Relaxed structures: Cd5ZnS4TeSe

In Cd5ZnS4TeSe, every Cd atom was replaced by Mg or Hg. Each began in the structure of Cd5ZnS4TeSe, and the atoms and the lattice relaxed within its symmetry.

Cd5ZnS4TeSe (Pm), relaxed in r2SCAN (VASP):
{"group": "Pm", "cell": {"a": 5.951, "b": 4.194, "c": 12.692, "beta": 90.17}, "sites": [["Cd", "1a", 0.9838, 0, 0.835], ["Cd", "1a", 0.989, 0, 0.1548], ["Cd", "1b", 0.4866, 0.5, 0.9975], ["Cd", "1b", 0.51, 0.5, 0.6625], ["Cd", "1b", 0.5504, 0.5, 0.3388], ["S", "1a", 0.243, 0, 0.9947], ["S", "1b", 0.7387, 0.5, 0.8342], ["S", "1b", 0.7438, 0.5, 0.1591], ["S", "1b", 0.7864, 0.5, 0.5079], ["Se", "1a", 0.2383, 0, 0.6636], ["Te", "1a", 0.2414, 0, 0.3413], ["Zn", "1a", 0.9886, 0, 0.5105]]}

Mg5ZnS4TeSe (Pm), relaxed in PBEsol (VASP):
{"group": "Pm", "cell": {"a": 5.742, "b": 4.072, "c": 12.328, "beta": 90.15}, "sites": [["Mg", "1a", 0.9814, 0, 0.8375], ["Mg", "1a", 0.9818, 0, 0.149], ["Mg", "1b", 0.483, 0.5, 0.9964], ["Mg", "1b", 0.5126, 0.5, 0.6669], ["Mg", "1b", 0.5608, 0.5, 0.3362], ["S", "1a", 0.2437, 0, 0.9942], ["S", "1b", 0.7404, 0.5, 0.8367], ["S", "1b", 0.7434, 0.5, 0.1555], ["S", "1b", 0.7738, 0.5, 0.5093], ["Se", "1a", 0.244, 0, 0.6701], ["Te", "1a", 0.2435, 0, 0.3365], ["Zn", "1a", 0.9915, 0, 0.5116]]}

Hg5ZnS4TeSe (Pm), relaxed in PBEsol (VASP):
{"group": "Pm", "cell": {"a": 5.962, "b": 4.183, "c": 12.661, "beta": 90.24}, "sites": [["Hg", "1a", 0.9808, 0, 0.8353], ["Hg", "1a", 0.9948, 0, 0.158], ["Hg", "1b", 0.4858, 0.5, 0.9978], ["Hg", "1b", 0.5101, 0.5, 0.6596], ["Hg", "1b", 0.5501, 0.5, 0.3373], ["S", "1a", 0.2416, 0, 0.9951], ["S", "1b", 0.7363, 0.5, 0.8333], ["S", "1b", 0.7456, 0.5, 0.1593], ["S", "1b", 0.7894, 0.5, 0.5063], ["Se", "1a", 0.2367, 0, 0.6633], ["Te", "1a", 0.2423, 0, 0.3434], ["Zn", "1a", 0.9865, 0, 0.5113]]}

Hg5ZnS4TeSe (Pm), held on the lattice of Cd5ZnS4TeSe, relaxed in r2SCAN (VASP):
{"group": "Pm", "cell": {"a": 5.951, "b": 4.194, "c": 12.692, "beta": 90.17}, "sites": [["Hg", "1a", 0.9779, 0, 0.8359], ["Hg", "1a", 0.9985, 0, 0.1592], ["Hg", "1b", 0.4855, 0.5, 0.9979], ["Hg", "1b", 0.5074, 0.5, 0.6583], ["Hg", "1b", 0.5531, 0.5, 0.3367], ["S", "1a", 0.2414, 0, 0.9947], ["S", "1b", 0.7342, 0.5, 0.8325], ["S", "1b", 0.7468, 0.5, 0.1586], ["S", "1b", 0.791, 0.5, 0.5066], ["Se", "1a", 0.2346, 0, 0.6634], ["Te", "1a", 0.2437, 0, 0.3445], ["Zn", "1a", 0.9859, 0, 0.5117]]}

Hg5ZnS4TeSe (Pm), held on the lattice of Cd5ZnS4TeSe, relaxed in PBEsol (VASP):
{"group": "Pm", "cell": {"a": 5.903, "b": 4.159, "c": 12.584, "beta": 90.15}, "sites": [["Hg", "1a", 0.9793, 0, 0.8356], ["Hg", "1a", 0.9957, 0, 0.1585], ["Hg", "1b", 0.4853, 0.5, 0.9979], ["Hg", "1b", 0.5096, 0.5, 0.659], ["Hg", "1b", 0.552, 0.5, 0.3373], ["S", "1a", 0.2414, 0, 0.9948], ["S", "1b", 0.7351, 0.5, 0.8329], ["S", "1b", 0.7459, 0.5, 0.1589], ["S", "1b", 0.7905, 0.5, 0.5063], ["Se", "1a", 0.2363, 0, 0.6635], ["Te", "1a", 0.2428, 0, 0.3438], ["Zn", "1a", 0.9861, 0, 0.5116]]}
